Pb2NiB2O6 (P21/c)

The starting structure is that of Pb2CuB2O6 (P21/c), with Cu replaced by Ni.

VASP relaxed the atoms and the lattice in PBE+U, with PBE PAW potentials (B, O, Ni_pv, Pb_d), a 520 eV cutoff, Gaussian smearing of 0.05 eV, U = 6.2 eV on Ni d and 5×3×4 k-points along the computed cell's own vectors. r2SCAN was run once at that geometry, with no U, from the same starting spins. The spins are collinear and spin–orbit coupling is left out, so no moment has an orbital part. An atom's moment is the part within a sphere round it, so the atoms' moments needn't add up to the cell's. In a test, such moments on V to Ni lay typically 0.2 to 0.4 μB from measured ordered moments. In a test, a search of spin orders like the one below ended with antiparallel spins for three in four known antiferromagnets, and with parallel ones for seven in eight ferromagnets.

Computing times, on virtual CPUs of a shared Intel Xeon server
Method | k-points | Work | Runs | Total CPU time
PBE+U (VASP) | 5×3×4 | 1 cell of 22 atoms, relaxed | 7 | 30 h
r2SCAN (VASP) | 5×3×4 | 1 cell of 22 atoms, fixed geometry | 1 | 2.9 h
A total includes any relaxation, mostly from another method's geometry, and further runs for band edges, spin states, other properties or references, whose cells and meshes can differ.

The PBE+U formation energy is against the pure elements, each relaxed by the same method but with no U on Ni. It includes the fitted corrections of Wang et al. (2021) that the Materials Project uses: −0.687 eV for each O and −2.541 eV for each Ni. In a test on known compounds, such values lay typically 0.05 eV per atom from measured enthalpies, and over 0.18 in one case of ten. It doesn't show whether the crystal is stable against other compounds.

The crystal is monoclinic (P21/c). Its 22-atom cell in extended XYZ format, in Å:
22
Lattice="5.6901 0 -0.0689 0 9.0856 0 -2.7358 0 5.7415" pbc="T T T"
B 1.128 6.843 0.86
B 1.827 2.242 4.812
B 3.195 2.301 1.942
B -0.24 6.785 3.731
O 4.35 1.65 2.361
O 1.019 8.209 1.15
O 2.982 2.892 5.232
O 1.935 0.876 4.522
O 1.975 1.663 1.809
O -0.349 5.419 4.021
O 2.348 6.206 0.993
O -0.028 6.193 0.44
O -1.396 7.435 3.311
O 0.98 7.423 3.864
O 3.303 3.667 1.652
O 0.607 2.88 4.679
Ni 2.845 4.543 -0.034
Ni 1.477 0 2.836
Pb 0.157 3.483 1.998
Pb 4.166 8.025 0.804
Pb 2.798 5.603 3.675
Pb -1.211 1.06 4.869

Spin moments in μB, in the same order of atoms:
PBE+U: 0.00 0.00 0.00 0.00 0.00 −0.04 0.00 −0.04 −0.03 0.04 0.03 0.00 0.00 −0.03 0.04 0.03 1.78 −1.78 0.00 0.00 0.00 0.00
r2SCAN: 0.00 0.00 0.00 0.00 0.00 −0.07 0.00 −0.07 −0.04 0.07 0.04 0.00 0.00 −0.04 0.07 0.04 1.67 −1.67 0.00 0.00 0.00 0.00

Net spin moment of the 22-atom cell: PBE+U gives 0.00 μB, r2SCAN gives 0.00 μB
Formation energy: PBE+U gives −2.065 eV/atom
Volume: PBE+U gives 13.41 Å³ per atom

In PBE+U the state given has antiparallel spins that cancel, and a gap at the computed k-points. Its spins started with sizes of 3 μB on Ni. The crystal was first relaxed from a start with parallel spins, and one other pattern of signs was then tried at that geometry. That lay 2 meV per atom of Ni below the first state, so it was relaxed in its turn and is the one given. The first had parallel spins, with a net moment of 4.00 μB for this cell. So small a difference leaves the true order open. The relaxation kept the symmetry of the atoms and their starting spins. Any distortions of under 0.02 Å were then averaged out.